Relaxed structures: Hf2MoPt

In Hf2MoPt, every Mo atom was replaced by V, W or Re. Each began in the structure of Hf2MoPt, and the atoms and the lattice relaxed within its symmetry.

Hf2MoPt (P4/mmm), relaxed in PBEsol (our DFT code):
{"group": "P4/mmm", "cell": {"a": 3.316, "c": 6.414}, "sites": [["Hf", "2g", 0, 0, 0.2448], ["Mo", "1c", 0.5, 0.5, 0], ["Pt", "1d", 0.5, 0.5, 0.5]]}

Hf2MoPt (P4/mmm), relaxed in LDA (GPAW):
{"group": "P4/mmm", "cell": {"a": 3.288, "c": 6.356}, "sites": [["Hf", "2g", 0, 0, 0.2449], ["Mo", "1c", 0.5, 0.5, 0], ["Pt", "1d", 0.5, 0.5, 0.5]]}

Hf2MoPt (P4/mmm), relaxed in BEEF-vdW (VASP):
{"group": "P4/mmm", "cell": {"a": 3.357, "c": 6.516}, "sites": [["Hf", "2g", 0, 0, 0.2435], ["Mo", "1c", 0.5, 0.5, 0], ["Pt", "1d", 0.5, 0.5, 0.5]]}

Hf2MoPt (P4/mmm), relaxed in rSCAN (VASP):
{"group": "P4/mmm", "cell": {"a": 3.331, "c": 6.462}, "sites": [["Hf", "2g", 0, 0, 0.2444], ["Mo", "1c", 0.5, 0.5, 0], ["Pt", "1d", 0.5, 0.5, 0.5]]}

Hf2MoPt (P4/mmm), relaxed in HSE06 (our DFT code):
{"group": "P4/mmm", "cell": {"a": 3.333, "c": 6.51}, "sites": [["Hf", "2g", 0, 0, 0.2416], ["Mo", "1c", 0.5, 0.5, 0], ["Pt", "1d", 0.5, 0.5, 0.5]]}

Hf2MoPt (P4/mmm), relaxed in optB88-vdW (CP2K):
{"group": "P4/mmm", "cell": {"a": 3.35, "c": 6.492}, "sites": [["Hf", "2g", 0, 0, 0.244], ["Mo", "1c", 0.5, 0.5, 0], ["Pt", "1d", 0.5, 0.5, 0.5]]}

Hf2VPt (P4/mmm), relaxed in r2SCAN (our DFT code):
{"group": "P4/mmm", "cell": {"a": 3.291, "c": 6.529}, "sites": [["Hf", "2g", 0, 0, 0.2451], ["Pt", "1d", 0.5, 0.5, 0.5], ["V", "1c", 0.5, 0.5, 0]]}

Hf2VPt (P4/mmm), relaxed in PBEsol (our DFT code):
{"group": "P4/mmm", "cell": {"a": 3.269, "c": 6.462}, "sites": [["Hf", "2g", 0, 0, 0.2447], ["Pt", "1d", 0.5, 0.5, 0.5], ["V", "1c", 0.5, 0.5, 0]]}

Hf2VPt (P4/mmm), relaxed in LDA (GPAW):
{"group": "P4/mmm", "cell": {"a": 3.244, "c": 6.395}, "sites": [["Hf", "2g", 0, 0, 0.2444], ["Pt", "1d", 0.5, 0.5, 0.5], ["V", "1c", 0.5, 0.5, 0]]}

Hf2VPt (P4/mmm), relaxed in BEEF-vdW (VASP):
{"group": "P4/mmm", "cell": {"a": 3.309, "c": 6.571}, "sites": [["Hf", "2g", 0, 0, 0.2435], ["Pt", "1d", 0.5, 0.5, 0.5], ["V", "1c", 0.5, 0.5, 0]]}

Hf2VPt (P4/mmm), relaxed in rSCAN (VASP):
{"group": "P4/mmm", "cell": {"a": 3.283, "c": 6.514}, "sites": [["Hf", "2g", 0, 0, 0.2448], ["Pt", "1d", 0.5, 0.5, 0.5], ["V", "1c", 0.5, 0.5, 0]]}

Hf2VPt (P4/mmm), relaxed in HSE06 (our DFT code):
{"group": "P4/mmm", "cell": {"a": 3.276, "c": 6.603}, "sites": [["Hf", "2g", 0, 0, 0.2429], ["Pt", "1d", 0.5, 0.5, 0.5], ["V", "1c", 0.5, 0.5, 0]]}

Hf2WPt (P4/mmm), relaxed in PBEsol (our DFT code):
{"group": "P4/mmm", "cell": {"a": 3.318, "c": 6.443}, "sites": [["Hf", "2g", 0, 0, 0.2467], ["Pt", "1d", 0.5, 0.5, 0.5], ["W", "1c", 0.5, 0.5, 0]]}

Hf2WPt (P4/mmm), relaxed in LDA (GPAW):
{"group": "P4/mmm", "cell": {"a": 3.29, "c": 6.39}, "sites": [["Hf", "2g", 0, 0, 0.2463], ["Pt", "1d", 0.5, 0.5, 0.5], ["W", "1c", 0.5, 0.5, 0]]}

Hf2WPt (P4/mmm), relaxed in BEEF-vdW (VASP):
{"group": "P4/mmm", "cell": {"a": 3.356, "c": 6.552}, "sites": [["Hf", "2g", 0, 0, 0.2455], ["Pt", "1d", 0.5, 0.5, 0.5], ["W", "1c", 0.5, 0.5, 0]]}

Hf2WPt (P4/mmm), relaxed in rSCAN (VASP):
{"group": "P4/mmm", "cell": {"a": 3.329, "c": 6.487}, "sites": [["Hf", "2g", 0, 0, 0.2459], ["Pt", "1d", 0.5, 0.5, 0.5], ["W", "1c", 0.5, 0.5, 0]]}

Hf2WPt (P4/mmm), relaxed in HSE06 (our DFT code):
{"group": "P4/mmm", "cell": {"a": 3.337, "c": 6.528}, "sites": [["Hf", "2g", 0, 0, 0.2441], ["Pt", "1d", 0.5, 0.5, 0.5], ["W", "1c", 0.5, 0.5, 0]]}

Hf2RePt (P4/mmm), relaxed in PBEsol (our DFT code):
{"group": "P4/mmm", "cell": {"a": 3.305, "c": 6.358}, "sites": [["Hf", "2g", 0, 0, 0.244], ["Pt", "1d", 0.5, 0.5, 0.5], ["Re", "1c", 0.5, 0.5, 0]]}

Hf2RePt (P4/mmm), relaxed in LDA (GPAW):
{"group": "P4/mmm", "cell": {"a": 3.277, "c": 6.312}, "sites": [["Hf", "2g", 0, 0, 0.2439], ["Pt", "1d", 0.5, 0.5, 0.5], ["Re", "1c", 0.5, 0.5, 0]]}

Hf2RePt (P4/mmm), relaxed in BEEF-vdW (VASP):
{"group": "P4/mmm", "cell": {"a": 3.34, "c": 6.458}, "sites": [["Hf", "2g", 0, 0, 0.2428], ["Pt", "1d", 0.5, 0.5, 0.5], ["Re", "1c", 0.5, 0.5, 0]]}

Hf2RePt (P4/mmm), relaxed in HSE06 (our DFT code):
{"group": "P4/mmm", "cell": {"a": 3.338, "c": 6.373}, "sites": [["Hf", "2g", 0, 0, 0.2445], ["Pt", "1d", 0.5, 0.5, 0.5], ["Re", "1c", 0.5, 0.5, 0]]}

Hf2RePt (P4/mmm), relaxed in optB88-vdW (CP2K):
{"group": "P4/mmm", "cell": {"a": 3.335, "c": 6.434}, "sites": [["Hf", "2g", 0, 0, 0.2431], ["Pt", "1d", 0.5, 0.5, 0.5], ["Re", "1c", 0.5, 0.5, 0]]}
